Relaxed structures: MnB2

In MnB2, one Mn atom in 8 was replaced by Fe, Co or Mo. All runs used one cell of 24 atoms, in which the atoms and the lattice relaxed.

Fe substituting for Mn in MnB2 (P6/mmm), 1 in 8, spin-polarized, relaxed in PBEsol (VASP):
{"group": "P6/mmm", "cell": {"a": 5.957, "c": 5.788}, "sites": [["B", "4h", "1/3", "2/3", 0.2493], ["B", "12o", 0.1664, 0.3328, 0.2501], ["Fe", "1a", 0, 0, 0], ["Mn", "1b", 0, 0, 0.5], ["Mn", "3f", 0, 0.5, 0], ["Mn", "3g", 0, 0.5, 0.5]]}

Co substituting for Mn in MnB2 (P6/mmm), 1 in 8, spin-polarized, relaxed in PBEsol (VASP):
{"group": "P6/mmm", "cell": {"a": 5.973, "c": 5.732}, "sites": [["B", "4h", "1/3", "2/3", 0.2486], ["B", "12o", 0.1662, 0.3323, 0.249], ["Co", "1a", 0, 0, 0], ["Mn", "1b", 0, 0, 0.5], ["Mn", "3f", 0, 0.5, 0], ["Mn", "3g", 0, 0.5, 0.5]]}

Mo substituting for Mn in MnB2 (P6/mmm), 1 in 8, spin-polarized, relaxed in PBEsol (VASP):
{"group": "P6/mmm", "cell": {"a": 5.991, "c": 5.885}, "sites": [["B", "4h", "1/3", "2/3", 0.2539], ["B", "12o", 0.1682, 0.3365, 0.2562], ["Mn", "1b", 0, 0, 0.5], ["Mn", "3f", 0, 0.5, 0], ["Mn", "3g", 0, 0.5, 0.5], ["Mo", "1a", 0, 0, 0]]}
